Pb3Hg3Se5Te (P3m1)

This crystal was derived from Cd3Hg3Se5Te (P3m1; itself made from CdSe by substitution) by replacing Cd by Pb.

How was it computed?
The geometry is from r2SCAN (our DFT code, 500 eV cutoff) under symmetry constraints. Values from PBEsol (our DFT code) and the machine-learned potential PET-OMAD-S follow a separate relaxation.

Computing times, on virtual CPUs of a shared AMD EPYC server
Method | k-points | One run
r2SCAN (our DFT code) | 7×7×1 | 1.8 min on 1 CPU
PBEsol (our DFT code) | 7×7×1 | 54 s on 1 CPU
revTPSS (VASP) | 7×7×1 | not given
HSE12s (VASP) | 4×4×1 | not given
PET-OMAD-S | n/a | under 1 s on 1 CPU
One run is the wall time to compute the 12-atom cell from scratch, at fixed geometry with those k-points, plus any analysis of its bands, orbitals and charges, which differs between methods.

A machine-learned potential finds that this structure, once disturbed, distorts and gains at least 65 meV per atom.

Where are the atoms?
The crystal is trigonal (P3m1). Its primitive cell in fractional coordinates:
a, b, c = 4.448, 4.448, 24.829 Å; α, β, γ = 90°, 90°, 120°
Se 0.3333 0.6667 0.0637
Se 0.6667 0.3333 0.2061
Se 0 0 0.3904
Se 0.3333 0.6667 0.5314
Se 0 0 0.8801
Pb 0 0 0.0102
Pb 0.6667 0.3333 0.3365
Pb 0.6667 0.3333 0.8251
Te 0.6667 0.3333 0.6851
Hg 0.3333 0.6667 0.1771
Hg 0 0 0.5033
Hg 0.3333 0.6667 0.641

What is known of its stability?
At 0 K, r2SCAN finds a vibration that is very soft or unstable.

What does the calculation predict?
Property | Method and value
Formation energy (eV/atom) | r2SCAN gives −0.321, PBEsol gives −0.213, PET-OMAD-S gives −0.220
Volume per atom (Å³) | r2SCAN gives 35.45, PBEsol gives 34.40, PET-OMAD-S gives 34.28
Highest TO phonon at Γ (cm⁻¹) | r2SCAN gives 167, PBEsol gives 169, PET-OMAD-S gives 169

It has no band gap in r2SCAN. The hybrid HSE06 in our DFT code has no result, as its electronic state failed the program's own checks. The hybrid HSE06 in the program VASP has no result, as it failed a test of convergence.